Cubic CdRhPtBi from first principles

CdRhPtBi was built from LiRhPdBi (F-43m; itself made from LiPd2Sn by substitution) by replacing Pd by Cu, then replacing Cu by Pt, then replacing Li by Cd.

Method
Structure relaxed by PBEsol in the program Quantum ESPRESSO. Relaxed separately: the machine-learned potential MACE-MPA-0.

Computing times, on virtual CPUs of a shared server
Method | k-points | One run
PBEsol (Quantum ESPRESSO) | 10×10×10 | 1.7 min on 6 CPUs
MACE-MPA-0 | n/a | under 1 s on 1 CPU
One run is the wall time to compute the 4-atom cell from scratch, at fixed geometry with those k-points, plus any analysis of its bands, orbitals and charges, which differs between methods.

The density of states is a broadened average over interpolated bands, and can be 20% or more from the value at the Fermi level itself. The Fermi velocity is from interpolated bands, which at times puts it 10 to 20% too low.

Structure
The crystal is cubic (F-43m). Its primitive cell in extended XYZ format, in Å:
4
Lattice="0 3.3102 3.3102 3.3102 0 3.3102 3.3102 3.3102 0" pbc="T T T"
Cd 3.31 3.31 3.31
Rh 1.655 1.655 1.655
Pt 4.965 4.965 4.965
Bi 0 0 0

Properties
Method | Formation energy (eV/atom) | Volume per atom (Å³) | Density of states at E_F (states/eV per atom) | Mean Fermi velocity (10⁵ m/s)
PBEsol | −0.031 | 18.14 | 0.91 | 3.4
MACE-MPA-0 | −0.071 | 19.29 | n/a | n/a

It has no band gap in PBEsol.

Stability
At 0 K, MACE-MPA-0 finds almost no stiffness against one strain.